Computed properties of SnSiO4 (C2/m)

The starting structure is that of SiO2 (Imma), with 1/2 of the Si replaced by Sn in one ordered arrangement.

Structure relaxed by PBEsol in our DFT code. Also run on that structure: the hybrid HSE06@PBE (GPAW). Relaxed separately: the machine-learned potential MACE-MPA-0.

Computing times, on virtual CPUs of a shared Intel Xeon (Granite Rapids) server
Method | k-points | One run
PBEsol (our DFT code) | 6×6×4 | 2.1 min on 1 CPU
r2SCAN (our DFT code) | 6×6×4 | 97 s on 1 CPU
HSE06@PBE (GPAW) | 3×3×3 | not given
MACE-MPA-0 | n/a | under 1 s on 1 CPU
One run is the wall time to compute the 12-atom cell from scratch, at fixed geometry with those k-points, plus any analysis of its bands, orbitals and charges, which differs between methods.

A machine-learned potential finds that this structure, once disturbed, distorts and gains at least 15 meV per atom.

Property | PBEsol | HSE06@PBE | MACE-MPA-0
Band gap (eV) | 2.70 | 4.55 | n/a
Formation energy (eV/atom) | −2.045 | n/a | −2.181
Volume per atom (Å³) | 19.19 | n/a | 20.65
Harmonic-mean electron mass (m_e) | 0.559 | n/a | n/a
Highest TO phonon at Γ (cm⁻¹) | 1141 | n/a | 1090

In PBEsol the gap is nearly direct; the valence edge is mainly O p. The force field rigid-ion Morse has no result, as it relaxes the parent to another structure.

At 0 K, PBEsol finds it unstable against strain.

The crystal is monoclinic (C2/m). Its primitive cell in extended XYZ format, in Å:
12
Lattice="4.5325 2.9027 4.8794 4.5325 -2.9027 4.8794 -0.9331 0 -9.758" pbc="T T T"
O 1.639 0 -2.132
O 6.493 0 2.133
O 3.864 -1.579 2.708
O 4.267 -1.579 -2.707
O 4.267 1.579 -2.707
O 3.864 1.579 2.708
O 0 0 0
O 4.066 0 0
Si 0.105 0 -1.61
Si 8.027 0 1.611
Sn 4.577 0 1.844
Sn 3.554 0 -1.843

Si has 4 O at 1.61 to 1.63 Å; Sn has 4 O at 1.91 to 1.94 Å.